Relaxed structures: Zr2TaCo2Si3

Biaxial strain was applied to Zr2TaCo2Si3 in the (001) plane. Positive strain is tensile. Indices refer to the conventional cell of the ordered crystal (Cmc21). The atoms and the rest of the lattice relaxed, so that the only stress is the imposed one.

Zr2TaCo2Si3 (Cmc21), -1.6% biaxial strain in the (001) plane, relaxed in PBEsol:
{"group": "Cmc2_1", "cell": {"a": 3.673, "b": 9.712, "c": 12.776}, "sites": [["Co", "4a", 0, 0.219, 0.5859], ["Co", "4a", 0, 0.2269, 0.9168], ["Si", "4a", 0, 0.3406, 0.7461], ["Si", "4a", 0, 0.3846, 0.4608], ["Si", "4a", 0, 0.3945, 0.0425], ["Ta", "4a", 0, 0.0749, 0.116], ["Zr", "4a", 0, 0.0708, 0.3833], ["Zr", "4a", 0, 0.3653, 0.2486]]}

Zr2TaCo2Si3 (Cmc21), -0.8% biaxial strain in the (001) plane, relaxed in PBEsol:
{"group": "Cmc2_1", "cell": {"a": 3.703, "b": 9.791, "c": 12.705}, "sites": [["Co", "4a", 0, 0.2186, 0.4151], ["Co", "4a", 0, 0.2265, 0.0819], ["Si", "4a", 0, 0.3401, 0.2539], ["Si", "4a", 0, 0.3847, 0.5393], ["Si", "4a", 0, 0.3949, 0.9575], ["Ta", "4a", 0, 0.0748, 0.8841], ["Zr", "4a", 0, 0.0706, 0.6167], ["Zr", "4a", 0, 0.3647, 0.7513]]}

Zr2TaCo2Si3 (Cmc21), +0.8% biaxial strain in the (001) plane, relaxed in PBEsol:
{"group": "Cmc2_1", "cell": {"a": 3.763, "b": 9.949, "c": 12.575}, "sites": [["Co", "4a", 0, 0.2176, 0.5835], ["Co", "4a", 0, 0.2259, 0.9197], ["Si", "4a", 0, 0.3393, 0.7461], ["Si", "4a", 0, 0.3845, 0.4609], ["Si", "4a", 0, 0.3955, 0.0419], ["Ta", "4a", 0, 0.0744, 0.1158], ["Zr", "4a", 0, 0.0696, 0.3832], ["Zr", "4a", 0, 0.3631, 0.2488]]}

Zr2TaCo2Si3 (Cmc21), +1.6% biaxial strain in the (001) plane, relaxed in PBEsol:
{"group": "Cmc2_1", "cell": {"a": 3.793, "b": 10.028, "c": 12.514}, "sites": [["Co", "4a", 0, 0.2171, 0.417], ["Co", "4a", 0, 0.2256, 0.0796], ["Si", "4a", 0, 0.339, 0.2539], ["Si", "4a", 0, 0.3843, 0.5388], ["Si", "4a", 0, 0.3957, 0.9584], ["Ta", "4a", 0, 0.0742, 0.8842], ["Zr", "4a", 0, 0.069, 0.6169], ["Zr", "4a", 0, 0.3621, 0.7512]]}

Zr2TaCo2Si3 (Cmc21), +1.6% biaxial strain in the (001) plane, other dimensions held, relaxed in PBEsol:
{"group": "Cmc2_1", "cell": {"a": 3.793, "b": 10.028, "c": 12.638}, "sites": [["Co", "4a", 0, 0.2176, 0.4168], ["Co", "4a", 0, 0.2258, 0.0797], ["Si", "4a", 0, 0.3392, 0.2541], ["Si", "4a", 0, 0.3843, 0.5391], ["Si", "4a", 0, 0.3954, 0.958], ["Ta", "4a", 0, 0.0746, 0.8844], ["Zr", "4a", 0, 0.0697, 0.6166], ["Zr", "4a", 0, 0.3627, 0.7513]]}
